Crystal record: Mn2FeCoNi8 (Fmmm)

This crystal was modelled from MnCoNi4 (Pmmm) by replacing 50% of the Co by Fe in an ordered pattern.

How was it computed?
Our DFT code relaxed the cell in r2SCAN, with our DFT code's soft PAW datasets, plane waves to 500 eV, Gaussian smearing of 0.1 eV. A copy was also relaxed with PBEsol (our DFT code).

Computing times, on virtual CPUs of a shared AMD EPYC server
Method | k-points | One run
r2SCAN (our DFT code) | 8×8×8 | 2.4 min on 2 CPUs
PBEsol (our DFT code) | 8×8×8 | 99 s on 2 CPUs
MS-PBEl (VASP) | 8×8×8 | not given
r2SCAN+rVV10 (our DFT code) | 8×8×8 | 94 s on 8 CPUs
PBEsol+DMFT (w2dynamics) | 8×8×8 | not given
One run is the wall time to compute the 12-atom cell from scratch, at fixed geometry with those k-points, plus any analysis of its bands, orbitals and charges, which differs between methods. DMFT's k-points and times are for primitive cells, which can have fewer atoms, and one run covers its bands and all the iterations of its loop.

r2SCAN tends to overstate a metal's moments. The formation energy's elemental references include antiferromagnetic fcc Mn. Bulk Mn2FeCoNi8 was computed with parallel spins. At its relaxed geometry under PBEsol, the lower of two antiparallel starts ends about 20 meV per magnetic atom lower, so the moment, gap and stability given are not the ground state's. That test may not hold for r2SCAN, which finds much larger moments.

Where are the atoms?
The crystal is orthorhombic (Fmmm). Its primitive cell in extended XYZ format, in Å:
12
Lattice="2.5448 -3.4329 0 2.5448 3.4329 0 -2.5448 0 7.6624" pbc="T T T"
Mn 0 0 0
Mn 2.545 0 0
Fe 1.272 1.716 3.831
Co 1.272 -1.716 3.831
Ni 0 0 2.592
Ni 2.545 0 2.592
Ni 0 0 5.07
Ni 2.545 0 5.07
Ni 1.272 1.716 1.302
Ni 1.272 -1.716 1.353
Ni 1.272 1.716 6.36
Ni 1.272 -1.716 6.309

What does the calculation predict?
Method | Formation energy (eV/atom) | Spin moment per atom (μB) | Volume per atom (Å³) | Bulk modulus (GPa)
r2SCAN | −0.086 | 1.43 | 11.16 | n/a
PBEsol | −0.020 | 0.97 | 10.54 | 190

It has no band gap in r2SCAN. The hybrid HISS in our DFT code has no result, as it relaxes the crystal to another structure. The hybrid HSE06 in our DFT code has no result, as it relaxes the crystal to another structure. Dynamical mean-field theory (PBEsol+DMFT in w2dynamics; U = 7.3 eV and J = 0.88 eV on Co d; U = 6.6 eV and J = 0.82 eV on Fe d; U = 6 eV and J = 0.76 eV on Mn d; U = 8.5 eV and J = 0.93 eV on Ni d) describes the paramagnet at 600 K. Such results depend on U and J. The paramagnet is a bad metal, in which d electrons of Mn and Fe scatter too strongly to form quasiparticles, so it has no mass enhancement. It has unscreened d moments of up to 3.3 μB.

What is known of its stability?
At 0 K, r2SCAN finds no imaginary vibration at the zone centre. Its r2SCAN energy of mixing from MnCoNi4 and MnFeNi4 in the Pmmm structure is −4 meV/atom.